Relaxed structures from a DFT study of interstitial N in TiO2 (I41/amd)

They can include metastable forms and reference structures, such as a clean host or a free molecule. Learned potentials proposed many of the starting structures, and made any amorphous part.

A periodic cell (NO48Ti24, charge +1), relaxed in DD-RSH-CAM:
73
Lattice="0 0 9.58 -7.5551 7.5551 0 -9.4438 -1.8888 4.79" pbc="T T T"
Ti -3.777 2.894 1.222
Ti -7.555 6.611 1.213
O -5.655 2.854 1.624
O -9.381 6.816 1.795
O -7.548 2.817 3.148
O -3.763 2.812 3.154
O -7.491 6.57 3.218
O -11.332 6.652 3.275
Ti -5.728 -0.907 3.637
Ti -9.434 2.816 3.575
Ti -5.674 2.847 3.596
Ti -9.358 6.598 3.643
O -9.455 0.929 4.005
O -5.685 0.963 4.047
O -13.225 4.735 3.994
O -9.406 4.718 3.974
O -5.64 4.715 4.022
O -1.843 0.956 4.076
O -13.235 2.832 5.529
O -9.4 2.811 5.514
O -9.419 -0.939 5.559
O -5.684 -0.935 5.589
O -5.644 2.842 5.567
O -9.422 6.598 5.609
Ti -9.352 4.68 5.936
Ti -9.413 0.931 5.977
Ti -1.875 0.881 6.026
Ti -5.664 0.97 5.998
Ti -13.273 4.743 5.953
Ti -5.634 4.736 5.965
O -11.321 4.687 6.308
O -11.317 0.966 6.43
O -7.544 0.965 6.428
O -3.772 0.964 6.422
O -15.13 4.751 6.389
O -7.49 4.771 6.362
O -9.369 4.502 7.795
O -13.232 4.593 7.866
O -5.65 4.724 7.943
O -9.43 0.933 7.956
O -5.649 0.935 7.969
O -1.911 0.885 7.989
Ti -11.321 4.536 8.151
Ti -11.301 0.889 8.365
Ti -7.545 0.946 8.396
Ti -3.785 1.079 8.362
Ti -15.076 4.732 8.393
Ti -7.537 4.712 8.359
O -7.507 -0.938 8.819
O -11.31 2.801 8.844
O -7.49 2.834 8.816
O -3.764 2.852 8.771
O -11.531 6.443 8.771
O -7.597 6.589 8.82
N -10.612 5.684 9.574
O -3.763 0.983 10.321
O -15.05 4.746 10.345
O -7.593 4.733 10.346
O -11.328 0.933 10.402
O -7.596 0.955 10.352
O -11.521 4.914 10.373
Ti -7.549 -0.926 10.792
Ti -11.316 2.7 10.801
Ti -7.545 2.848 10.767
Ti -3.782 -0.75 11.015
O -9.444 -0.944 11.227
O -13.188 2.873 11.193
O -9.452 2.877 11.178
O -5.696 -0.791 11.291
O -11.321 2.82 12.743
O -7.58 -0.976 12.78
Ti -13.222 2.892 13.145
Ti -9.452 -0.96 13.189

A periodic cell (NO48Ti24, net moment 1 μB), relaxed in DD-RSH-CAM:
73
Lattice="0 0 9.58 -7.5551 7.5551 0 -9.4438 -1.8888 4.79" pbc="T T T"
Ti -3.759 2.809 1.226
Ti -7.545 6.604 1.197
O -5.646 2.819 1.637
O -9.421 6.601 1.684
O -7.535 2.819 3.176
O -3.76 2.818 3.182
O -11.319 6.595 3.214
O -7.528 6.598 3.185
Ti -5.716 -0.949 3.647
Ti -9.419 2.823 3.605
Ti -5.654 2.824 3.605
Ti -9.368 6.594 3.642
O -5.661 0.931 4.036
O -1.855 0.941 4.034
O -9.385 0.951 4.038
O -13.209 4.705 4.037
O -9.403 4.714 4.034
O -5.677 4.696 4.039
O -9.457 -0.953 5.557
O -5.681 -0.958 5.597
O -13.212 2.81 5.573
O -9.442 2.824 5.568
O -5.641 2.824 5.569
O -9.411 6.604 5.593
Ti -9.426 0.935 5.997
Ti -5.663 0.948 6.009
Ti -1.857 0.958 6.008
Ti -13.221 4.689 6.008
Ti -9.41 4.7 6.009
Ti -5.645 4.711 5.999
O -11.32 0.932 6.431
O -7.556 0.925 6.414
O -3.761 0.903 6.441
O -15.115 4.737 6.408
O -7.516 4.732 6.411
O -11.319 4.752 6.44
O -5.689 1.095 7.931
O -1.827 1.119 7.922
O -13.245 4.529 7.929
O -9.378 4.529 7.922
O -9.427 0.934 7.968
O -5.643 4.696 7.971
Ti -11.305 0.923 8.397
Ti -7.533 0.947 8.392
Ti -3.765 0.984 8.384
Ti -15.076 4.697 8.389
Ti -11.31 4.661 8.382
Ti -7.542 4.699 8.39
N -10.7 6.603 8.648
O -12.024 6.598 8.699
O -7.475 -0.957 8.807
O -11.286 2.821 8.84
O -7.53 2.821 8.846
O -3.738 2.825 8.842
O -7.596 6.6 8.804
O -15.072 4.711 10.348
O -11.323 0.948 10.361
O -7.545 0.928 10.362
O -3.775 0.887 10.365
O -7.538 4.718 10.36
O -11.329 4.761 10.364
Ti -7.536 -0.959 10.778
Ti -11.313 2.838 10.803
Ti -7.538 2.822 10.79
Ti -11.325 6.601 10.957
O -9.406 -0.969 11.193
O -13.196 2.833 11.22
O -9.426 2.838 11.215
O -5.667 -0.948 11.273
O -7.555 -0.964 12.77
O -11.31 2.826 12.759
Ti -9.448 -0.939 13.179
Ti -13.209 2.833 13.19

A periodic cell (NO48Ti24, charge -1), relaxed in DD-RSH-CAM:
73
Lattice="0 0 9.58 -7.5551 7.5551 0 -9.4438 -1.8888 4.79" pbc="T T T"
Ti -3.76 2.808 1.201
Ti -7.555 6.607 1.208
O -5.653 2.838 1.638
O -9.395 6.606 1.681
O -7.537 2.817 3.176
O -3.761 2.83 3.18
O -11.309 6.595 3.183
O -7.523 6.598 3.181
Ti -5.643 -0.962 3.609
Ti -9.427 2.83 3.602
Ti -5.646 2.817 3.601
Ti -9.427 6.609 3.602
O -9.391 0.95 4.036
O -5.644 0.936 4.031
O -1.865 0.936 4.028
O -13.194 4.709 4.029
O -9.414 4.711 4.031
O -5.673 4.698 4.039
O -9.453 -0.951 5.557
O -5.671 -0.954 5.592
O -13.207 2.826 5.562
O -9.446 2.826 5.568
O -5.639 2.821 5.569
O -9.409 6.601 5.587
Ti -9.429 0.938 5.996
Ti -5.658 0.935 6.004
Ti -1.856 0.943 6
Ti -13.223 4.702 6.002
Ti -9.415 4.715 6.003
Ti -5.643 4.708 5.996
O -11.317 0.942 6.425
O -7.554 0.926 6.41
O -3.761 0.869 6.446
O -15.107 4.736 6.406
O -7.518 4.729 6.41
O -11.314 4.782 6.448
O -5.688 1.069 7.927
O -1.83 1.082 7.926
O -13.241 4.557 7.926
O -9.38 4.565 7.927
O -9.424 0.931 7.962
O -5.645 4.702 7.969
Ti -11.31 0.949 8.395
Ti -7.526 0.942 8.389
Ti -3.747 0.892 8.394
Ti -15.083 4.701 8.383
Ti -11.304 4.749 8.395
Ti -7.54 4.705 8.39
O -7.484 -0.955 8.809
O -11.278 2.822 8.825
O -7.532 2.822 8.84
O -3.733 2.823 8.827
O -7.591 6.6 8.803
O -12.111 6.601 8.903
N -10.683 6.597 8.857
O -11.33 0.933 10.35
O -7.54 0.932 10.36
O -3.797 0.958 10.39
O -15.07 4.709 10.35
O -11.355 4.689 10.39
O -7.54 4.717 10.356
Ti -7.524 -0.961 10.79
Ti -11.317 2.838 10.781
Ti -7.538 2.821 10.79
Ti -11.322 6.6 10.765
O -9.412 -0.969 11.194
O -13.203 2.81 11.218
O -9.423 2.83 11.214
O -5.687 -0.948 11.275
O -7.553 -0.964 12.77
O -11.308 2.818 12.756
Ti -9.426 -0.941 13.175
Ti -13.2 2.805 13.188

A periodic cell (NO48Ti24, charge -2, net moment 1 μB), relaxed in DD-RSH-CAM:
73
Lattice="0 0 9.58 -7.5551 7.5551 0 -9.4438 -1.8888 4.79" pbc="T T T"
Ti -3.882 2.832 1.216
Ti -7.487 6.607 1.251
O -5.687 2.799 1.616
O -9.437 6.597 1.599
O -7.62 2.894 3.117
O -3.815 2.806 3.156
O -11.351 6.638 3.164
O -7.547 6.629 3.178
Ti -5.761 2.84 3.525
Ti -9.419 6.66 3.536
Ti -5.682 -0.966 3.61
Ti -9.483 2.804 3.63
O -5.72 0.942 4.021
O -1.876 0.977 3.974
O -13.226 4.735 4.044
O -9.472 4.736 3.96
O -5.671 4.711 4.012
O -9.462 0.935 4.058
O -9.456 6.655 5.459
O -5.592 -0.951 5.571
O -9.437 -0.922 5.594
O -13.27 2.836 5.586
O -9.436 2.84 5.582
O -5.679 2.819 5.556
Ti -9.445 4.771 5.882
Ti -9.453 0.948 6.025
Ti -5.653 0.963 5.975
Ti -1.898 0.964 5.968
Ti -5.706 4.703 6.025
Ti -13.16 4.728 6.078
O -7.533 0.93 6.416
O -11.334 0.961 6.421
O -3.761 0.951 6.412
O -7.573 4.637 6.393
O -11.283 4.596 6.472
O -15.054 4.805 6.457
O -9.415 5.335 7.67
O -5.623 0.848 7.942
O -5.67 4.77 7.94
O -1.891 0.941 7.956
O -9.434 0.998 7.969
O -13.192 4.729 7.992
Ti -11.37 0.976 8.342
Ti -3.765 0.928 8.407
Ti -7.506 0.959 8.377
Ti -15 4.709 8.411
Ti -7.715 4.774 8.407
Ti -10.983 4.687 8.486
O -7.3 2.775 8.728
O -7.529 -0.954 8.84
O -11.435 2.811 8.811
O -3.812 2.821 8.819
O -11.303 6.587 8.869
O -7.527 6.653 8.859
N -9.175 3.883 9.382
O -11.383 0.921 10.339
O -7.642 0.955 10.331
O -3.789 0.936 10.359
O -15.12 4.705 10.374
O -11.398 4.706 10.434
O -7.333 4.792 10.449
Ti -7.841 2.92 10.619
Ti -7.585 -0.915 10.766
Ti -11.405 2.811 10.803
Ti -11.366 6.604 10.801
O -9.457 -0.949 11.214
O -5.696 -0.922 11.214
O -13.239 2.775 11.219
O -9.565 2.565 11.349
O -7.572 -0.939 12.76
O -11.395 2.86 12.795
Ti -9.446 -0.947 13.203
Ti -13.287 2.843 13.209

A periodic cell (NO48Ti24, charge -3), relaxed in DD-RSH-CAM:
73
Lattice="0 0 9.58 -7.5551 7.5551 0 -9.4438 -1.8888 4.79" pbc="T T T"
Ti -3.882 2.83 1.229
Ti -7.471 6.595 1.242
O -5.674 2.789 1.629
O -9.441 6.602 1.589
O -7.633 2.883 3.098
O -3.811 2.799 3.168
O -11.359 6.644 3.166
O -7.557 6.629 3.175
Ti -5.779 2.832 3.519
Ti -9.421 6.667 3.519
Ti -5.683 -0.986 3.614
Ti -9.489 2.81 3.61
O -9.457 0.942 4.042
O -5.729 0.929 4.028
O -1.865 0.985 3.965
O -13.223 4.728 4.044
O -9.482 4.738 3.95
O -5.696 4.694 4.011
O -9.481 6.662 5.418
O -5.57 -0.966 5.58
O -9.44 -0.902 5.6
O -13.276 2.839 5.599
O -9.437 2.836 5.555
O -5.666 2.803 5.561
Ti -9.464 4.78 5.885
Ti -9.449 0.963 6.029
Ti -5.643 0.953 5.978
Ti -1.9 0.958 5.967
Ti -5.73 4.694 6.03
Ti -13.135 4.718 6.124
O -7.522 0.932 6.421
O -3.755 0.941 6.42
O -11.329 0.974 6.429
O -7.588 4.571 6.378
O -15.066 4.823 6.442
O -11.251 4.546 6.509
O -9.368 5.541 7.586
O -5.609 0.805 7.947
O -5.684 4.784 7.938
O -9.424 1.015 7.969
O -1.891 0.964 7.964
O -13.252 4.715 7.985
Ti -3.753 0.905 8.428
Ti -11.364 0.988 8.352
Ti -7.486 0.966 8.388
Ti -15.022 4.703 8.41
Ti -7.782 4.787 8.376
Ti -10.756 4.645 8.558
O -7.215 2.743 8.756
O -11.457 2.796 8.848
O -3.829 2.821 8.831
O -7.535 -0.962 8.852
O -11.259 6.593 8.899
O -7.527 6.67 8.884
N -9.182 3.913 9.229
O -7.677 0.953 10.34
O -11.383 0.904 10.355
O -3.792 0.942 10.375
O -15.144 4.689 10.378
O -11.386 4.696 10.469
O -7.303 4.785 10.466
Ti -7.883 2.972 10.552
Ti -7.594 -0.909 10.765
Ti -11.447 2.813 10.805
Ti -11.366 6.592 10.797
O -9.463 -0.972 11.22
O -5.705 -0.93 11.212
O -13.264 2.766 11.225
O -9.589 2.647 11.3
O -7.574 -0.942 12.766
O -11.409 2.835 12.804
Ti -9.446 -0.942 13.216
Ti -13.31 2.836 13.22
